Crystal record: SrCd3S4 (P4/mmm)

This crystal was derived from SrCa3S4 (P4/mmm) by replacing Ca by Cd.

We optimised the atoms and lattice with plane-wave r2SCAN in our DFT code, keeping the symmetry. We then ran the hybrid HSE06 (our DFT code) on the result. For comparison we relaxed it with PBEsol (VASP).

Computing times, on virtual CPUs of a shared AMD EPYC server
Method | k-points | One run
r2SCAN (our DFT code) | 6×6×2 | 43 s on 1 CPU
r2SCAN (GPAW) | 6×6×2 | not given
PBEsol (VASP) | 6×6×2 | not given
r2SCAN+D3(BJ) (our DFT code) | 6×6×2 | 21 s on 1 CPU
HSE06 (our DFT code) | 4×4×1 | 29 s on 1 CPU
LC-ωPBE (VASP) | 4×4×1 | not given
One run is the wall time to compute the 8-atom cell from scratch, at fixed geometry with those k-points, plus any analysis of its bands, orbitals and charges, which differs between methods.

A machine-learned potential finds that this structure, once disturbed, distorts and gains at least 29 meV per atom. The formation energy's elemental references include the S8 molecule.

The crystal is tetragonal (P4/mmm). Its primitive cell in POSCAR format:
SrCd3S4
1.0
2.8391 0 2.8391
2.8391 0 -2.8391
0 11.02 0
S Cd Sr
4 3 1
Direct
0.5 0.5 0
0.5 0.5 0.5
0 0 0.2644
0 0 0.7356
0 0 0.5
0.5 0.5 0.2583
0.5 0.5 0.7417
0 0 0

Band gap (eV): r2SCAN gives 0.58, HSE06 gives 1.07, PBEsol gives 0.00
Formation energy (eV/atom): r2SCAN gives −1.127, PBEsol gives −0.899
Volume per atom (Å³): r2SCAN gives 22.21, PBEsol gives 21.56
Bulk modulus (GPa): PBEsol gives 70
Harmonic-mean electron mass (m_e): r2SCAN gives 0.218
Harmonic-mean hole mass (m_e): r2SCAN gives 0.69

In r2SCAN the gap is indirect; the valence edge is mainly S p; the conduction edge is mainly Cd s. LC-ωPBE typically makes a semiconductor's gap 4.5 eV too wide. The hybrid LC-ωPBE in the program VASP disagrees on the band gap, giving 6.02 eV. AK13 in the program VASP disagrees on the harmonic-mean hole mass, giving 1.04 m_e.

At 0 K, PBEsol finds no imaginary vibration at the zone centre, though the machine-learned potential PET-OMAD-S finds it unstable, with imaginary vibration in a supercell of 32 atoms (down to 86i cm⁻¹).